Crystal record: Zn2SnGeAs4 (Ama2)

This crystal was modelled from ZnSnAs2 (I-42d) by replacing 50% of the Sn by Ge in an ordered pattern, then rearranging the Zn and Ge atoms into a pattern of space group Ama2.

How was it computed?
We optimised the atoms and lattice with plane-wave r2SCAN in VASP, keeping the symmetry. For comparison we relaxed it with PBEsol (VASP) and the machine-learned potential PET-OMat-S.

Computing times, on virtual CPUs of a shared Intel Xeon server
Method | k-points | One run
r2SCAN (VASP) | 5×5×4 | not given
r2SCAN (GPAW) | 5×5×4 | 27 min on 8 CPUs
PBEsol (VASP) | 5×5×4 | not given
HSE06 (VASP) | 6×6×4 | not given
PET-OMat-S | n/a | under 1 s on 1 CPU
One run is the wall time to compute the 16-atom cell from scratch, at fixed geometry with those k-points, plus any analysis of its bands, orbitals and charges, which differs between methods. HSE06 (VASP) takes its exact exchange from every second k-point along each axis.

The density of states is a broadened average over interpolated bands, and can be 20% or more from the value at the Fermi level itself.

Where are the atoms?
{"space_group": "Ama2 (No. 40)", "abc_angstrom": [8.173, 8.15, 11.554], "angles": [90, 90, 90], "sites": [["Zn", "4a", 0, 0, 0.9933], ["Ge", "4a", 0, 0, 0.506], ["Zn", "4b", 0.25, 0.2311, 0.7483], ["As", "4b", 0.25, 0.0144, 0.8865], ["As", "4b", 0.75, 0.012, 0.3749], ["As", "8c", 0.5114, 0.2449, 0.1198], ["Sn", "4b", 0.25, 0.2679, 0.2514]]}

What does the calculation predict?
Formation energy (eV/atom): r2SCAN gives −0.206, PBEsol gives −0.100, PET-OMat-S gives −0.140
Volume per atom (Å³): r2SCAN gives 24.05, PBEsol gives 23.85, PET-OMat-S gives 25.06
Bulk modulus (GPa): PET-OMat-S gives 53
Density of states within 0.4 eV of E_F (states/eV per atom): r2SCAN gives 0.10, PBEsol gives 0.13

It has no band gap in r2SCAN.

What is known of its stability?
At 0 K, PET-OMat-S finds no imaginary vibration at the zone centre. In r2SCAN another ordering, of space group C2, lies 38 meV/atom lower.